Tetragonal GdZn2SiGe from first principles

GdZn2SiGe was modelled from GdCu2Ge2 (I4/mmm) by replacing Cu by Zn, then making a 1 + 1 superlattice of Ge and Si (100) planes, then rearranging the Si and Ge atoms into a pattern of space group P4/nmm.

The geometry is from PBEsol (VASP, 500 eV cutoff) under symmetry constraints. Single-point runs followed with r2SCAN (VASP). Values from the machine-learned potential MACE-MPA-0 follow a separate relaxation.

Computing times, on virtual CPUs of a shared Intel Xeon server
Method | k-points | One run
PBEsol (VASP) | 9×9×3 | 3.3 min on 16 CPUs
r2SCAN (VASP) | 9×9×3 | 12 min on 12 CPUs
SCAN+rVV10 (VASP) | 9×9×3 | 43 min on 12 CPUs
MACE-MPA-0 | n/a | under 1 s on 1 CPU
One run is the wall time to compute the 10-atom cell from scratch, at fixed geometry with those k-points, plus any analysis of its bands, orbitals and charges, which differs between methods.

PBEsol: Without U the 4f levels lie too near the Fermi level. r2SCAN: Without U the 4f levels lie too near the Fermi level. The spins were started parallel, and another order may lie lower.

{"space_group": "P4/nmm (No. 129, origin choice 1)", "abc_angstrom": [4.01, 4.01, 10.996], "angles": [90, 90, 90], "sites": [["Zn", "2b", 0, 0, 0.5], ["Zn", "2a", 0, 0, 0], ["Si", "2c", 0.5, 0, 0.3653], ["Ge", "2c", 0.5, 0, 0.1433], ["Gd", "2c", 0, 0.5, 0.2573]]}

At 0 K, MACE-MPA-0 finds no imaginary vibration in a supercell of 40 atoms. In PBEsol another ordering, of space group P4/mmm, lies 6 meV/atom lower.

Formation energy (eV/atom): PBEsol gives −0.419, MACE-MPA-0 gives −0.371
Spin moment per atom (μB): PBEsol gives 1.39, r2SCAN gives 1.42
Volume per atom (Å³): PBEsol gives 17.68, MACE-MPA-0 gives 18.28
Bulk modulus (GPa): MACE-MPA-0 gives 79

It has no band gap in PBEsol.